Relaxed structures: ZnGeN2

A uniaxial stress strained ZnGeN2 along [001]. Positive strain is tensile. The atoms and the rest of the lattice relaxed, so that the only stress is the imposed one.

ZnGeN2 (Pna21), relaxed in r2SCAN (VASP):
{"group": "Pna2_1", "cell": {"a": 5.453, "b": 6.434, "c": 5.193}, "sites": [["Ge", "4a", 0.0766, 0.6254, 0], ["N", "4a", 0.0663, 0.61, 0.3589], ["N", "4a", 0.0979, 0.1403, 0.3922], ["Zn", "4a", 0.0834, 0.1246, 0.9989]]}

ZnGeN2 (Pna21), -1% uniaxial strain along [001], relaxed in r2SCAN (VASP):
{"group": "Pna2_1", "cell": {"a": 5.463, "b": 6.449, "c": 5.141}, "sites": [["Ge", "4a", 0.0768, 0.6257, 0.9993], ["N", "4a", 0.0661, 0.61, 0.3603], ["N", "4a", 0.0979, 0.1404, 0.3926], ["Zn", "4a", 0.0835, 0.1243, 0.9978]]}

ZnGeN2 (Pna21), -1% uniaxial strain along [001], relaxed in PBEsol (VASP):
{"group": "Pna2_1", "cell": {"a": 5.458, "b": 6.427, "c": 5.137}, "sites": [["Ge", "4a", 0.0772, 0.6257, 0.9993], ["N", "4a", 0.0669, 0.611, 0.361], ["N", "4a", 0.0972, 0.1395, 0.3915], ["Zn", "4a", 0.0838, 0.1242, 0.9983]]}

ZnGeN2 (Pna21), +1% uniaxial strain along [001], relaxed in r2SCAN (VASP):
{"group": "Pna2_1", "cell": {"a": 5.442, "b": 6.42, "c": 5.245}, "sites": [["Ge", "4a", 0.0767, 0.6251, 0.0005], ["N", "4a", 0.0662, 0.61, 0.3571], ["N", "4a", 0.0976, 0.1401, 0.3917], ["Zn", "4a", 0.0838, 0.1251, 0.0007]]}

ZnGeN2 (Pna21), +1% uniaxial strain along [001], relaxed in PBEsol (VASP):
{"group": "Pna2_1", "cell": {"a": 5.437, "b": 6.398, "c": 5.241}, "sites": [["Ge", "4a", 0.077, 0.6252, 0.0006], ["N", "4a", 0.067, 0.611, 0.3579], ["N", "4a", 0.097, 0.1392, 0.3906], ["Zn", "4a", 0.0842, 0.1251, 0.0009]]}

ZnGeN2 (Pna21), +2% uniaxial strain along [001], relaxed in r2SCAN (VASP):
{"group": "Pna2_1", "cell": {"a": 5.433, "b": 6.407, "c": 5.297}, "sites": [["Ge", "4a", 0.0766, 0.6249, 0.001], ["N", "4a", 0.0661, 0.61, 0.3557], ["N", "4a", 0.0974, 0.1399, 0.3915], ["Zn", "4a", 0.0842, 0.1256, 0.0018]]}

ZnGeN2 (Pna21), +2% uniaxial strain along [001], relaxed in PBEsol (VASP):
{"group": "Pna2_1", "cell": {"a": 5.428, "b": 6.385, "c": 5.293}, "sites": [["Ge", "4a", 0.0769, 0.6249, 0.0011], ["N", "4a", 0.067, 0.611, 0.3566], ["N", "4a", 0.0969, 0.139, 0.3903], ["Zn", "4a", 0.0844, 0.1255, 0.002]]}

ZnGeN2 (Pna21), +2% uniaxial strain along [001], other dimensions held, relaxed in r2SCAN (VASP):
{"group": "Pna2_1", "cell": {"a": 5.453, "b": 6.434, "c": 5.297}, "sites": [["Ge", "4a", 0.0764, 0.625, 0.0008], ["N", "4a", 0.0659, 0.6098, 0.356], ["N", "4a", 0.0978, 0.1402, 0.3919], ["Zn", "4a", 0.0842, 0.1254, 0.0013]]}

ZnGeN2 (Pna21), +2% uniaxial strain along [001], other dimensions held, relaxed in PBEsol (VASP):
{"group": "Pna2_1", "cell": {"a": 5.447, "b": 6.412, "c": 5.293}, "sites": [["Ge", "4a", 0.0768, 0.625, 0.0009], ["N", "4a", 0.0667, 0.6108, 0.3569], ["N", "4a", 0.0971, 0.1392, 0.3907], ["Zn", "4a", 0.0845, 0.1254, 0.0015]]}
